Relaxed structures from a DFT study of B on Si's site in Si (Fd-3m)

They can include metastable forms and reference structures, such as a clean host or a free molecule. Learned potentials proposed many of the starting structures, and made any amorphous part.

A periodic cell (BSi53, charge -1), relaxed in r2SCAN with forces of up to 0.16 eV/Å left:
54
Lattice="8.1665 -8.1665 0 8.1665 0 8.1665 0 -8.1665 8.1665" pbc="T T T"
Si 7.628 -6.26 1.886
Si 1.903 -0.541 1.885
Si 4.764 -3.402 2.034
Si 8.877 -10.172 3.365
Si 6.162 -7.454 3.365
Si 3.406 -4.761 3.412
Si 7.486 -8.846 4.736
Si 10.21 -6.123 4.738
Si 4.761 -6.135 4.766
Si 2.032 -3.406 4.766
Si 7.495 -3.398 4.765
Si 4.768 -0.671 4.765
Si 6.129 -10.203 6.116
Si 11.575 -10.213 6.125
Si 8.848 -7.485 6.114
Si 6.12 -4.758 6.125
Si 8.86 -12.973 6.17
Si 3.358 -7.471 6.169
Si 7.48 -11.576 7.474
Si 4.754 -8.852 7.473
Si 10.21 -8.845 7.479
Si 7.486 -6.124 7.479
Si 12.942 -6.117 7.473
Si 4.764 -3.402 7.498
Si 10.216 -3.393 7.473
Si 1.878 -6.286 7.634
Si 7.65 -0.519 7.628
Si 11.524 -12.974 8.821
Si 8.847 -10.215 8.847
Si 14.338 -10.163 8.817
Si 6.116 -7.486 8.847
Si 11.579 -7.483 8.846
Si 8.849 -4.756 8.846
B 8.844 -15.655 8.875
Si 6.161 -12.963 8.862
Si 3.368 -10.173 8.861
Si 10.21 -11.584 10.204
Si 7.486 -8.846 10.203
Si 12.95 -8.846 10.201
Si 4.747 -6.123 10.204
Si 10.21 -6.123 10.203
Si 7.487 -3.384 10.201
Si 11.533 -15.681 11.532
Si 8.82 -12.964 11.532
Si 14.294 -12.93 11.556
Si 6.123 -10.209 11.577
Si 11.57 -10.204 11.557
Si 8.847 -7.485 11.578
Si 12.933 -11.567 12.914
Si 10.216 -8.851 12.932
Si 7.481 -6.117 12.932
Si 14.336 -15.665 14.333
Si 11.569 -12.932 14.282
Si 8.837 -10.165 14.333

A periodic cell (BSi127, charge -1), relaxed in r2SCAN:
128
Lattice="10.8887 -10.8887 0 10.8887 0 10.8887 0 -10.8887 10.8887" pbc="T T T"
Si 10.361 -9 1.89
Si 1.889 -0.528 1.889
Si 7.509 -6.148 2.034
Si 4.741 -3.38 2.033
Si 11.581 -12.88 3.35
Si 8.897 -10.196 3.351
Si 6.133 -7.485 3.405
Si 3.403 -4.755 3.405
Si 7.51 -8.858 4.741
Si 10.218 -6.149 4.741
Si 2.03 -3.379 4.74
Si 4.74 -0.67 4.741
Si 10.209 -11.569 4.751
Si 12.93 -8.847 4.75
Si 4.763 -6.125 4.764
Si 7.486 -3.402 4.764
Si 11.577 -15.654 6.125
Si 8.85 -12.927 6.119
Si 14.292 -12.932 6.116
Si 6.123 -10.2 6.125
Si 11.569 -10.208 6.118
Si 3.402 -7.486 6.132
Si 8.845 -7.485 6.117
Si 6.125 -4.764 6.125
Si 10.207 -14.294 7.481
Si 7.483 -11.57 7.481
Si 12.931 -11.57 7.482
Si 4.74 -8.855 7.51
Si 10.207 -8.846 7.482
Si 15.656 -8.846 7.481
Si 2.034 -6.149 7.51
Si 7.487 -6.126 7.487
Si 12.931 -6.122 7.481
Si 4.763 -3.402 7.487
Si 10.216 -3.379 7.51
Si 7.509 -0.673 7.51
Si 8.851 -15.656 8.848
Si 14.292 -15.659 8.847
Si 6.12 -12.927 8.848
Si 11.569 -12.933 8.844
Si 17.021 -12.931 8.847
Si 8.845 -10.208 8.844
Si 14.294 -10.208 8.844
Si 6.118 -7.485 8.847
Si 11.569 -7.483 8.844
Si 8.846 -4.756 8.847
Si 11.583 -18.426 8.896
Si 3.351 -10.195 8.896
Si 10.207 -17.028 10.206
Si 7.482 -14.295 10.205
Si 12.929 -14.295 10.208
Si 4.749 -11.571 10.206
Si 10.206 -11.571 10.206
Si 15.657 -11.568 10.207
Si 7.482 -8.848 10.208
Si 12.932 -8.845 10.206
Si 18.39 -8.846 10.206
Si 4.74 -6.149 10.218
Si 10.209 -6.121 10.207
Si 15.657 -6.121 10.205
Si 7.51 -3.379 10.218
Si 12.932 -3.388 10.206
Si 1.891 -8.999 10.361
Si 10.36 -0.529 10.361
B 11.568 -21.097 11.572
Si 8.898 -18.425 11.584
Si 14.241 -18.424 11.558
Si 6.125 -15.652 11.577
Si 11.566 -15.659 11.568
Si 17.013 -15.653 11.56
Si 3.352 -12.88 11.583
Si 8.843 -12.934 11.568
Si 14.293 -12.931 11.567
Si 19.786 -12.88 11.557
Si 6.118 -10.212 11.568
Si 11.569 -10.208 11.567
Si 17.02 -10.205 11.567
Si 8.846 -7.485 11.567
Si 14.295 -7.482 11.568
Si 11.573 -4.757 11.567
Si 12.929 -17.024 12.929
Si 10.206 -14.295 12.931
Si 15.655 -14.294 12.929
Si 7.482 -11.572 12.932
Si 12.931 -11.57 12.931
Si 18.386 -11.568 12.928
Si 4.753 -8.848 12.929
Si 10.207 -8.846 12.931
Si 15.657 -8.845 12.931
Si 7.484 -6.123 12.929
Si 12.933 -6.121 12.931
Si 10.209 -3.392 12.929
Si 14.241 -21.109 14.239
Si 11.557 -18.424 14.239
Si 17.009 -18.377 14.287
Si 8.846 -15.661 14.293
Si 14.289 -15.656 14.287
Si 19.738 -15.649 14.286
Si 6.116 -12.931 14.293
Si 11.568 -12.932 14.293
Si 17.018 -12.927 14.286
Si 8.844 -10.209 14.293
Si 14.294 -10.207 14.293
Si 11.57 -7.484 14.293
Si 15.653 -17.013 15.651
Si 12.931 -14.295 15.654
Si 18.375 -14.291 15.651
Si 10.208 -11.57 15.656
Si 15.656 -11.57 15.654
Si 7.483 -8.846 15.654
Si 12.93 -8.847 15.656
Si 10.207 -6.121 15.654
Si 17.015 -21.105 17.013
Si 14.288 -18.378 17.008
Si 19.739 -18.377 17.016
Si 11.561 -15.651 17.013
Si 17.014 -15.652 17.012
Si 8.846 -12.931 17.021
Si 14.289 -12.927 17.015
Si 11.569 -10.208 17.021
Si 18.375 -17.013 18.373
Si 15.653 -14.291 18.373
Si 12.931 -11.571 18.387
Si 10.207 -8.846 18.387
Si 17.018 -18.378 19.737
Si 14.288 -15.648 19.737
Si 19.787 -21.111 19.785
Si 11.555 -12.879 19.785

A periodic cell (BSi53, net moment 1 μB), relaxed in HSE06:
54
Lattice="8.1665 -8.1665 0 8.1665 0 8.1665 0 -8.1665 8.1665" pbc="T T T"
Si 7.63 -6.269 1.883
Si 1.897 -0.54 1.884
Si 4.762 -3.406 2.033
Si 8.873 -10.174 3.35
Si 6.161 -7.46 3.35
Si 3.404 -4.764 3.401
Si 7.484 -8.85 4.737
Si 10.207 -6.127 4.74
Si 4.761 -6.139 4.764
Si 2.029 -3.407 4.763
Si 7.493 -3.404 4.762
Si 4.763 -0.675 4.761
Si 6.126 -10.207 6.104
Si 11.572 -10.216 6.112
Si 8.844 -7.489 6.104
Si 6.118 -4.762 6.112
Si 8.859 -12.977 6.153
Si 3.356 -7.474 6.153
Si 7.478 -11.582 7.474
Si 4.75 -8.856 7.474
Si 10.207 -8.85 7.479
Si 7.483 -6.127 7.479
Si 12.94 -6.121 7.475
Si 4.761 -3.407 7.494
Si 10.213 -3.396 7.473
Si 1.876 -6.29 7.635
Si 7.645 -0.523 7.626
Si 11.522 -12.977 8.808
Si 8.844 -10.219 8.833
Si 14.334 -10.167 8.801
Si 6.114 -7.491 8.833
Si 11.576 -7.487 8.834
Si 8.847 -4.759 8.834
B 8.84 -15.659 8.853
Si 6.159 -12.968 8.852
Si 3.364 -10.177 8.851
Si 10.207 -11.587 10.202
Si 7.483 -8.85 10.203
Si 12.949 -8.851 10.2
Si 4.745 -6.127 10.202
Si 10.209 -6.126 10.205
Si 7.483 -3.388 10.2
Si 11.529 -15.682 11.517
Si 8.819 -12.971 11.517
Si 14.29 -12.933 11.543
Si 11.569 -10.209 11.543
Si 6.12 -10.214 11.564
Si 8.845 -7.489 11.565
Si 12.93 -11.57 12.915
Si 10.214 -8.856 12.93
Si 7.478 -6.121 12.93
Si 14.33 -15.669 14.316
Si 11.567 -12.935 14.269
Si 8.833 -10.17 14.316

A periodic cell (BSi53, net moment 1 μB), relaxed in DD-RSH-CAM:
54
Lattice="8.1665 -8.1665 0 8.1665 0 8.1665 0 -8.1665 8.1665" pbc="T T T"
Si 7.63 -6.269 1.883
Si 1.897 -0.54 1.884
Si 4.762 -3.406 2.033
Si 8.873 -10.174 3.35
Si 6.161 -7.46 3.35
Si 3.404 -4.764 3.401
Si 7.484 -8.85 4.737
Si 10.207 -6.127 4.74
Si 4.761 -6.139 4.764
Si 2.029 -3.407 4.763
Si 7.493 -3.404 4.762
Si 4.763 -0.675 4.761
Si 6.126 -10.207 6.104
Si 11.572 -10.216 6.112
Si 8.844 -7.489 6.104
Si 6.118 -4.762 6.112
Si 8.859 -12.977 6.153
Si 3.356 -7.474 6.153
Si 7.478 -11.582 7.474
Si 4.75 -8.856 7.474
Si 10.207 -8.85 7.479
Si 7.483 -6.127 7.479
Si 12.94 -6.121 7.475
Si 4.761 -3.407 7.494
Si 10.213 -3.396 7.473
Si 1.876 -6.29 7.635
Si 7.645 -0.523 7.626
Si 11.522 -12.977 8.808
Si 8.844 -10.219 8.833
Si 14.334 -10.167 8.801
Si 6.114 -7.491 8.833
Si 11.576 -7.487 8.834
Si 8.847 -4.759 8.834
B 8.84 -15.659 8.853
Si 6.159 -12.968 8.852
Si 3.364 -10.177 8.851
Si 10.207 -11.587 10.202
Si 7.483 -8.85 10.203
Si 12.949 -8.851 10.2
Si 4.745 -6.127 10.202
Si 10.209 -6.126 10.205
Si 7.483 -3.388 10.2
Si 11.529 -15.682 11.517
Si 8.819 -12.971 11.517
Si 14.29 -12.933 11.543
Si 11.569 -10.209 11.543
Si 6.12 -10.214 11.564
Si 8.845 -7.489 11.565
Si 12.93 -11.57 12.915
Si 10.214 -8.856 12.93
Si 7.478 -6.121 12.93
Si 14.33 -15.669 14.316
Si 11.567 -12.935 14.269
Si 8.833 -10.17 14.316

A periodic cell (BSi53, charge -1), relaxed in HSE06:
54
Lattice="8.1665 -8.1665 0 8.1665 0 8.1665 0 -8.1665 8.1665" pbc="T T T"
Si 7.628 -6.26 1.886
Si 1.903 -0.541 1.885
Si 4.764 -3.402 2.034
Si 8.877 -10.172 3.365
Si 6.162 -7.454 3.365
Si 3.406 -4.761 3.412
Si 7.486 -8.846 4.736
Si 10.21 -6.123 4.738
Si 4.761 -6.135 4.766
Si 2.032 -3.406 4.766
Si 7.495 -3.398 4.765
Si 4.768 -0.671 4.765
Si 6.129 -10.203 6.116
Si 11.575 -10.213 6.125
Si 8.848 -7.485 6.114
Si 6.12 -4.758 6.125
Si 8.86 -12.973 6.17
Si 3.358 -7.471 6.169
Si 7.48 -11.576 7.474
Si 4.754 -8.852 7.473
Si 10.21 -8.845 7.479
Si 7.486 -6.124 7.479
Si 12.942 -6.117 7.473
Si 4.764 -3.402 7.498
Si 10.216 -3.393 7.473
Si 1.878 -6.286 7.634
Si 7.65 -0.519 7.628
Si 11.524 -12.974 8.821
Si 8.847 -10.215 8.847
Si 14.338 -10.163 8.817
Si 6.116 -7.486 8.847
Si 11.579 -7.483 8.846
Si 8.849 -4.756 8.846
B 8.844 -15.655 8.875
Si 6.161 -12.963 8.862
Si 3.368 -10.173 8.861
Si 10.21 -11.584 10.204
Si 7.486 -8.846 10.203
Si 12.95 -8.846 10.201
Si 4.747 -6.123 10.204
Si 10.21 -6.123 10.203
Si 7.487 -3.384 10.201
Si 11.533 -15.681 11.532
Si 8.82 -12.964 11.532
Si 14.294 -12.93 11.556
Si 6.123 -10.209 11.577
Si 11.57 -10.204 11.557
Si 8.847 -7.485 11.578
Si 12.933 -11.567 12.914
Si 10.216 -8.851 12.932
Si 7.481 -6.117 12.932
Si 14.336 -15.665 14.333
Si 11.569 -12.932 14.282
Si 8.837 -10.165 14.333

A periodic cell (BSi53, atomic moments summing to 0.5 μB), relaxed in HSE06:
54
Lattice="8.1665 -8.1665 0 8.1665 0 8.1665 0 -8.1665 8.1665" pbc="T T T"
Si 7.63 -6.269 1.883
Si 1.897 -0.54 1.884
Si 4.762 -3.406 2.033
Si 8.873 -10.174 3.35
Si 6.161 -7.46 3.35
Si 3.404 -4.764 3.401
Si 7.484 -8.85 4.737
Si 10.207 -6.127 4.74
Si 4.761 -6.139 4.764
Si 2.029 -3.407 4.763
Si 7.493 -3.404 4.762
Si 4.763 -0.675 4.761
Si 6.126 -10.207 6.104
Si 11.572 -10.216 6.112
Si 8.844 -7.489 6.104
Si 6.118 -4.762 6.112
Si 8.859 -12.977 6.153
Si 3.356 -7.474 6.153
Si 7.478 -11.582 7.474
Si 4.75 -8.856 7.474
Si 10.207 -8.85 7.479
Si 7.483 -6.127 7.479
Si 12.94 -6.121 7.475
Si 4.761 -3.407 7.494
Si 10.213 -3.396 7.473
Si 1.876 -6.29 7.635
Si 7.645 -0.523 7.626
Si 11.522 -12.977 8.808
Si 8.844 -10.219 8.833
Si 14.334 -10.167 8.801
Si 6.114 -7.491 8.833
Si 11.576 -7.487 8.834
Si 8.847 -4.759 8.834
B 8.84 -15.659 8.853
Si 6.159 -12.968 8.852
Si 3.364 -10.177 8.851
Si 10.207 -11.587 10.202
Si 7.483 -8.85 10.203
Si 12.949 -8.851 10.2
Si 4.745 -6.127 10.202
Si 10.209 -6.126 10.205
Si 7.483 -3.388 10.2
Si 11.529 -15.682 11.517
Si 8.819 -12.971 11.517
Si 14.29 -12.933 11.543
Si 11.569 -10.209 11.543
Si 6.12 -10.214 11.564
Si 8.845 -7.489 11.565
Si 12.93 -11.57 12.915
Si 10.214 -8.856 12.93
Si 7.478 -6.121 12.93
Si 14.33 -15.669 14.316
Si 11.567 -12.935 14.269
Si 8.833 -10.17 14.316

A periodic cell (BSi53, charge -1), relaxed in DD-RSH-CAM:
54
Lattice="8.1665 -8.1665 0 8.1665 0 8.1665 0 -8.1665 8.1665" pbc="T T T"
Si 7.626 -6.258 1.89
Si 1.906 -0.542 1.89
Si 4.764 -3.402 2.035
Si 8.869 -10.173 3.366
Si 6.161 -7.462 3.367
Si 3.405 -4.761 3.412
Si 7.487 -8.846 4.741
Si 10.211 -6.122 4.742
Si 4.762 -6.133 4.763
Si 2.033 -3.404 4.764
Si 7.494 -3.401 4.763
Si 4.765 -0.671 4.764
Si 6.127 -10.204 6.117
Si 11.575 -10.214 6.126
Si 8.848 -7.485 6.118
Si 6.119 -4.758 6.126
Si 8.856 -12.972 6.166
Si 3.36 -7.476 6.166
Si 7.481 -11.574 7.473
Si 4.756 -8.852 7.473
Si 10.21 -8.846 7.478
Si 7.486 -6.123 7.479
Si 12.941 -6.117 7.473
Si 4.764 -3.403 7.497
Si 10.216 -3.394 7.472
Si 1.884 -6.28 7.629
Si 7.643 -0.524 7.625
Si 11.527 -12.972 8.83
Si 8.846 -10.212 8.846
Si 14.334 -10.166 8.827
Si 6.118 -7.487 8.846
Si 11.577 -7.483 8.845
Si 8.85 -4.757 8.845
B 8.845 -15.654 8.872
Si 6.161 -12.963 8.858
Si 3.368 -10.174 8.858
Si 10.209 -11.578 10.201
Si 7.486 -8.846 10.204
Si 12.946 -8.844 10.201
Si 4.753 -6.124 10.201
Si 10.211 -6.123 10.203
Si 7.487 -3.389 10.201
Si 11.535 -15.672 11.533
Si 8.829 -12.963 11.533
Si 14.292 -12.929 11.559
Si 6.122 -10.21 11.579
Si 11.571 -10.205 11.558
Si 8.848 -7.485 11.577
Si 12.932 -11.566 12.915
Si 10.215 -8.852 12.929
Si 7.481 -6.118 12.928
Si 14.334 -15.661 14.331
Si 11.57 -12.931 14.283
Si 8.838 -10.166 14.332

A periodic cell (BSi53, atomic moments summing to 0.5 μB), relaxed in DD-RSH-CAM:
54
Lattice="8.1665 -8.1665 0 8.1665 0 8.1665 0 -8.1665 8.1665" pbc="T T T"
Si 7.627 -6.266 1.888
Si 1.9 -0.543 1.889
Si 4.762 -3.406 2.033
Si 8.867 -10.176 3.353
Si 6.159 -7.466 3.353
Si 3.403 -4.765 3.397
Si 7.484 -8.85 4.742
Si 10.209 -6.126 4.742
Si 4.761 -6.136 4.762
Si 2.031 -3.407 4.762
Si 7.491 -3.406 4.761
Si 4.762 -0.675 4.761
Si 6.124 -10.209 6.102
Si 11.571 -10.216 6.112
Si 8.846 -7.489 6.105
Si 6.118 -4.763 6.113
Si 8.854 -12.973 6.15
Si 3.36 -7.478 6.15
Si 7.478 -11.579 7.476
Si 4.753 -8.856 7.475
Si 10.208 -8.85 7.478
Si 7.483 -6.128 7.477
Si 12.939 -6.122 7.474
Si 4.761 -3.406 7.493
Si 10.212 -3.397 7.475
Si 1.881 -6.284 7.629
Si 7.641 -0.53 7.625
B 8.841 -15.658 8.85
Si 6.158 -12.967 8.847
Si 11.524 -12.975 8.812
Si 3.366 -10.177 8.848
Si 8.845 -10.217 8.833
Si 14.331 -10.17 8.811
Si 6.115 -7.489 8.833
Si 11.575 -7.488 8.832
Si 8.846 -4.761 8.832
Si 10.209 -11.584 10.202
Si 7.482 -8.851 10.202
Si 12.944 -8.849 10.201
Si 4.748 -6.125 10.202
Si 10.209 -6.127 10.201
Si 7.485 -3.391 10.2
Si 11.531 -15.676 11.519
Si 8.827 -12.969 11.518
Si 14.292 -12.933 11.545
Si 11.568 -10.208 11.546
Si 6.119 -10.214 11.564
Si 8.845 -7.489 11.56
Si 12.929 -11.572 12.914
Si 10.211 -8.854 12.929
Si 7.48 -6.123 12.929
Si 14.33 -15.667 14.315
Si 11.567 -12.934 14.271
Si 8.834 -10.172 14.315
